Relaxed structures: GeSi11

In GeSi11, every Ge atom was replaced by C or Sn. Each began in the structure of GeSi11, and the atoms and the lattice relaxed within its symmetry.

GeSi11 (Pmm2), relaxed in r2SCAN (VASP):
{"group": "Pmm2", "cell": {"a": 3.86, "b": 11.585, "c": 5.451}, "sites": [["Ge", "1d", 0.5, 0.5, 0.0006], ["Si", "1a", 0, 0, 0.4994], ["Si", "1b", 0, 0.5, 0.258], ["Si", "1c", 0.5, 0, 0.7488], ["Si", "2g", 0, 0.1661, 0.2486], ["Si", "2g", 0, 0.3318, 0.5003], ["Si", "2h", 0.5, 0.1655, 0.9996], ["Si", "2h", 0.5, 0.3304, 0.7481]]}

GeSi11 (Pmm2), relaxed in LDA (GPAW):
{"group": "Pmm2", "cell": {"a": 3.837, "b": 11.518, "c": 5.415}, "sites": [["Ge", "1d", 0.5, 0.5, 0.0005], ["Si", "1a", 0, 0, 0.4993], ["Si", "1b", 0, 0.5, 0.2584], ["Si", "1c", 0.5, 0, 0.7486], ["Si", "2g", 0, 0.166, 0.2486], ["Si", "2g", 0, 0.3317, 0.5002], ["Si", "2h", 0.5, 0.1655, 0.9997], ["Si", "2h", 0.5, 0.3303, 0.7481]]}

CSi11 (Pmm2), relaxed in LDA (GPAW):
{"group": "Pmm2", "cell": {"a": 3.68, "b": 11.178, "c": 5.203}, "sites": [["C", "1d", 0.5, 0.5, 0.988], ["Si", "1a", 0, 0, 0.5045], ["Si", "1b", 0, 0.5, 0.1795], ["Si", "1c", 0.5, 0, 0.7677], ["Si", "2g", 0, 0.1736, 0.267], ["Si", "2g", 0, 0.351, 0.4951], ["Si", "2h", 0.5, 0.1801, 0.0003], ["Si", "2h", 0.5, 0.3626, 0.7677]]}

SnSi11 (Pmm2), relaxed in r2SCAN (VASP):
{"group": "Pmm2", "cell": {"a": 3.907, "b": 11.747, "c": 5.527}, "sites": [["Si", "1a", 0, 0, 0.4976], ["Si", "1b", 0, 0.5, 0.2904], ["Si", "1c", 0.5, 0, 0.7445], ["Si", "2g", 0, 0.1636, 0.2433], ["Si", "2g", 0, 0.3254, 0.5009], ["Si", "2h", 0.5, 0.1608, 0.9986], ["Si", "2h", 0.5, 0.3188, 0.7408], ["Sn", "1d", 0.5, 0.5, 0.0004]]}

SnSi11 (Pmm2), relaxed in PBEsol (VASP):
{"group": "Pmm2", "cell": {"a": 3.903, "b": 11.736, "c": 5.517}, "sites": [["Si", "1a", 0, 0, 0.4977], ["Si", "1b", 0, 0.5, 0.2906], ["Si", "1c", 0.5, 0, 0.7442], ["Si", "2g", 0, 0.1635, 0.2433], ["Si", "2g", 0, 0.3253, 0.5008], ["Si", "2h", 0.5, 0.1606, 0.9989], ["Si", "2h", 0.5, 0.3187, 0.7408], ["Sn", "1d", 0.5, 0.5, 0.9999]]}

SnSi11 (Pmm2), relaxed in LDA (GPAW):
{"group": "Pmm2", "cell": {"a": 3.88, "b": 11.668, "c": 5.484}, "sites": [["Si", "1a", 0, 0, 0.4977], ["Si", "1b", 0, 0.5, 0.2896], ["Si", "1c", 0.5, 0, 0.7443], ["Si", "2g", 0, 0.1636, 0.2435], ["Si", "2g", 0, 0.3255, 0.5008], ["Si", "2h", 0.5, 0.1607, 0.9989], ["Si", "2h", 0.5, 0.3191, 0.7411], ["Sn", "1d", 0.5, 0.5, 0.9999]]}

SnSi11 (Pmm2), held on the lattice of GeSi11, relaxed in r2SCAN (VASP):
{"group": "Pmm2", "cell": {"a": 3.86, "b": 11.585, "c": 5.451}, "sites": [["Si", "1a", 0, 0, 0.4978], ["Si", "1b", 0, 0.5, 0.2911], ["Si", "1c", 0.5, 0, 0.7441], ["Si", "2g", 0, 0.1635, 0.2431], ["Si", "2g", 0, 0.3252, 0.5009], ["Si", "2h", 0.5, 0.1606, 0.9992], ["Si", "2h", 0.5, 0.3185, 0.7405], ["Sn", "1d", 0.5, 0.5, 0.9997]]}

SnSi11 (Pmm2), held on the lattice of GeSi11, relaxed in PBEsol (VASP):
{"group": "Pmm2", "cell": {"a": 3.857, "b": 11.579, "c": 5.444}, "sites": [["Si", "1a", 0, 0, 0.498], ["Si", "1b", 0, 0.5, 0.292], ["Si", "1c", 0.5, 0, 0.7435], ["Si", "2g", 0, 0.1633, 0.243], ["Si", "2g", 0, 0.3249, 0.5006], ["Si", "2h", 0.5, 0.1602, 0.9996], ["Si", "2h", 0.5, 0.3183, 0.7407], ["Sn", "1d", 0.5, 0.5, 0.9985]]}

SnSi11 (Pmm2), held on the lattice of GeSi11, relaxed in LDA (GPAW):
{"group": "Pmm2", "cell": {"a": 3.837, "b": 11.518, "c": 5.415}, "sites": [["Si", "1a", 0, 0, 0.498], ["Si", "1b", 0, 0.5, 0.2909], ["Si", "1c", 0.5, 0, 0.7437], ["Si", "2g", 0, 0.1634, 0.2432], ["Si", "2g", 0, 0.3252, 0.5006], ["Si", "2h", 0.5, 0.1604, 0.9996], ["Si", "2h", 0.5, 0.3187, 0.741], ["Sn", "1d", 0.5, 0.5, 0.9987]]}
